Relaxed structures: Ba2ZrTiO6

Biaxial strain was applied to Ba2ZrTiO6 in the (001) plane. Positive strain is tensile. The atoms and the rest of the lattice relaxed, so that the only stress is the imposed one.

Ba2ZrTiO6 (Fm-3m), +1.5% biaxial strain in the (001) plane, relaxed in PBE (VASP):
{"group": "I4/mmm", "cell": {"a": 5.915, "c": 8.166}, "sites": [["Ba", "4d", 0, 0.5, 0.25], ["O", "4e", 0, 0, 0.2579], ["O", "8h", 0.2436, 0.2436, 0.5], ["Ti", "2b", 0, 0, 0.5], ["Zr", "2a", 0, 0, 0]]}

Ba2ZrTiO6 (Fm-3m), +3% biaxial strain in the (001) plane, relaxed in PBE (VASP):
{"group": "I4/mmm", "cell": {"a": 6.002, "c": 8.099}, "sites": [["Ba", "4d", 0, 0.5, 0.25], ["O", "4e", 0, 0, 0.2587], ["O", "8h", 0.2444, 0.2444, 0.5], ["Ti", "2b", 0, 0, 0.5], ["Zr", "2a", 0, 0, 0]]}

Ba2ZrTiO6 (Fm-3m), +3% biaxial strain in the (001) plane, relaxed in PBEsol (SIESTA):
{"group": "I4/mmm", "cell": {"a": 5.941, "c": 8.026}, "sites": [["Ba", "4d", 0, 0.5, 0.25], ["O", "4e", 0, 0, 0.2413], ["O", "8h", 0.2439, 0.2439, 0], ["Ti", "2a", 0, 0, 0], ["Zr", "2b", 0, 0, 0.5]]}

Ba2ZrTiO6 (Fm-3m), +4.5% biaxial strain in the (001) plane, relaxed in PBE (VASP):
{"group": "I4/mmm", "cell": {"a": 6.09, "c": 8.038}, "sites": [["Ba", "4d", 0, 0.5, 0.25], ["O", "4e", 0, 0, 0.2405], ["O", "8h", 0.2453, 0.2453, 0], ["Ti", "2a", 0, 0, 0], ["Zr", "2b", 0, 0, 0.5]]}

Ba2ZrTiO6 (Fm-3m), +4.5% biaxial strain in the (001) plane, relaxed in PBEsol (SIESTA):
{"group": "I4/mmm", "cell": {"a": 6.028, "c": 7.97}, "sites": [["Ba", "4d", 0, 0.5, 0.25], ["O", "4e", 0, 0, 0.2595], ["O", "8h", 0.2448, 0.2448, 0.5], ["Ti", "2b", 0, 0, 0.5], ["Zr", "2a", 0, 0, 0]]}

Ba2ZrTiO6 (Fm-3m), +4.5% biaxial strain in the (001) plane, other dimensions held, relaxed in PBE (VASP):
{"group": "I4/mmm", "cell": {"a": 6.09, "c": 8.242}, "sites": [["Ba", "4d", 0, 0.5, 0.25], ["O", "4e", 0, 0, 0.2592], ["O", "8h", 0.2451, 0.2451, 0.5], ["Ti", "2b", 0, 0, 0.5], ["Zr", "2a", 0, 0, 0]]}

Ba2ZrTiO6 (Fm-3m), +4.5% biaxial strain in the (001) plane, other dimensions held, relaxed in PBEsol (SIESTA):
{"group": "I4/mmm", "cell": {"a": 6.028, "c": 8.158}, "sites": [["Ba", "4d", 0, 0.5, 0.25], ["O", "4e", 0, 0, 0.2592], ["O", "8h", 0.2445, 0.2445, 0.5], ["Ti", "2b", 0, 0, 0.5], ["Zr", "2a", 0, 0, 0]]}
